Relaxed structures: HfGeSe

In HfGeSe, every Ge atom was replaced by Si or Sn. Each began in the structure of HfGeSe, and the atoms and the lattice relaxed within its symmetry.

HfGeSe (P4/nmm), relaxed in r2SCAN+rVV10 (VASP):
{"group": "P4/nmm", "origin": 2, "cell": {"a": 3.695, "c": 8.197}, "sites": [["Ge", "2a", 0.25, 0.75, 0], ["Hf", "2c", 0.25, 0.25, 0.739], ["Se", "2c", 0.25, 0.25, 0.3791]]}

HfSiSe (P4/nmm), relaxed in r2SCAN+rVV10 (VASP):
{"group": "P4/nmm", "origin": 2, "cell": {"a": 3.566, "c": 8.548}, "sites": [["Hf", "2c", 0.25, 0.25, 0.7524], ["Se", "2c", 0.25, 0.25, 0.371], ["Si", "2a", 0.25, 0.75, 0]]}

HfSnSe (P4/nmm), relaxed in r2SCAN+rVV10 (VASP):
{"group": "P4/nmm", "origin": 2, "cell": {"a": 3.941, "c": 8.289}, "sites": [["Hf", "2c", 0.25, 0.25, 0.72], ["Se", "2c", 0.25, 0.25, 0.382], ["Sn", "2a", 0.25, 0.75, 0]]}

HfSiSe (P4/nmm), held on the lattice of HfGeSe, relaxed in PBEsol (VASP):
{"group": "P4/nmm", "origin": 2, "cell": {"a": 3.672, "c": 8.128}, "sites": [["Hf", "2c", 0.25, 0.25, 0.7415], ["Se", "2c", 0.25, 0.25, 0.3794], ["Si", "2a", 0.25, 0.75, 0]]}

HfSiSe (P4/nmm), held on the lattice of HfGeSe, relaxed in r2SCAN+rVV10 (VASP):
{"group": "P4/nmm", "origin": 2, "cell": {"a": 3.7, "c": 8.168}, "sites": [["Hf", "2c", 0.25, 0.25, 0.7427], ["Se", "2c", 0.25, 0.25, 0.3776], ["Si", "2a", 0.25, 0.75, 0]]}
